Relaxed structures: TiMo2NbS8

Biaxial strain was applied to TiMo2NbS8 in the (0001) plane. Positive strain is tensile. The atoms and the rest of the lattice relaxed, so that the only stress is the imposed one.

TiMo2NbS8 (P3m1), -1% biaxial strain in the (0001) plane, relaxed in PBE+D3(BJ) (GPAW):
{"group": "P3m1", "cell": {"a": 3.19, "c": 23.87}, "sites": [["Mo", "1a", 0, 0, 0.6252], ["Mo", "1c", "2/3", "1/3", 0.8757], ["Nb", "1c", "2/3", "1/3", 0.3741], ["S", "1a", 0, 0, 0.3071], ["S", "1a", 0, 0, 0.4414], ["S", "1a", 0, 0, 0.8108], ["S", "1a", 0, 0, 0.9407], ["S", "1c", "2/3", "1/3", 0.0605], ["S", "1c", "2/3", "1/3", 0.1891], ["S", "1c", "2/3", "1/3", 0.5602], ["S", "1c", "2/3", "1/3", 0.6901], ["Ti", "1a", 0, 0, 0.125]]}

TiMo2NbS8 (P3m1), +1% biaxial strain in the (0001) plane, relaxed in PBE+D3(BJ) (GPAW):
{"group": "P3m1", "cell": {"a": 3.254, "c": 23.716}, "sites": [["Mo", "1a", 0, 0, 0.6251], ["Mo", "1c", "2/3", "1/3", 0.876], ["Nb", "1c", "2/3", "1/3", 0.3737], ["S", "1a", 0, 0, 0.3073], ["S", "1a", 0, 0, 0.4405], ["S", "1a", 0, 0, 0.8115], ["S", "1a", 0, 0, 0.9406], ["S", "1c", "2/3", "1/3", 0.0609], ["S", "1c", "2/3", "1/3", 0.1888], ["S", "1c", "2/3", "1/3", 0.5606], ["S", "1c", "2/3", "1/3", 0.6896], ["Ti", "1a", 0, 0, 0.1252]]}

TiMo2NbS8 (P3m1), +2% biaxial strain in the (0001) plane, relaxed in PBE+D3(BJ) (GPAW):
{"group": "P3m1", "cell": {"a": 3.286, "c": 23.636}, "sites": [["Mo", "1a", 0, 0, 0.625], ["Mo", "1c", "2/3", "1/3", 0.8762], ["Nb", "1c", "2/3", "1/3", 0.3734], ["S", "1a", 0, 0, 0.3074], ["S", "1a", 0, 0, 0.4401], ["S", "1a", 0, 0, 0.8119], ["S", "1a", 0, 0, 0.9406], ["S", "1c", "2/3", "1/3", 0.0612], ["S", "1c", "2/3", "1/3", 0.1888], ["S", "1c", "2/3", "1/3", 0.5607], ["S", "1c", "2/3", "1/3", 0.6894], ["Ti", "1a", 0, 0, 0.1254]]}

TiMo2NbS8 (P3m1), +2% biaxial strain in the (0001) plane, other dimensions held, relaxed in PBE+D3(BJ) (GPAW):
{"group": "P3m1", "cell": {"a": 3.286, "c": 23.793}, "sites": [["Mo", "1a", 0, 0, 0.6251], ["Mo", "1c", "2/3", "1/3", 0.8761], ["Nb", "1c", "2/3", "1/3", 0.3736], ["S", "1a", 0, 0, 0.3079], ["S", "1a", 0, 0, 0.4398], ["S", "1a", 0, 0, 0.8122], ["S", "1a", 0, 0, 0.9401], ["S", "1c", "2/3", "1/3", 0.0615], ["S", "1c", "2/3", "1/3", 0.1884], ["S", "1c", "2/3", "1/3", 0.5611], ["S", "1c", "2/3", "1/3", 0.689], ["Ti", "1a", 0, 0, 0.1253]]}
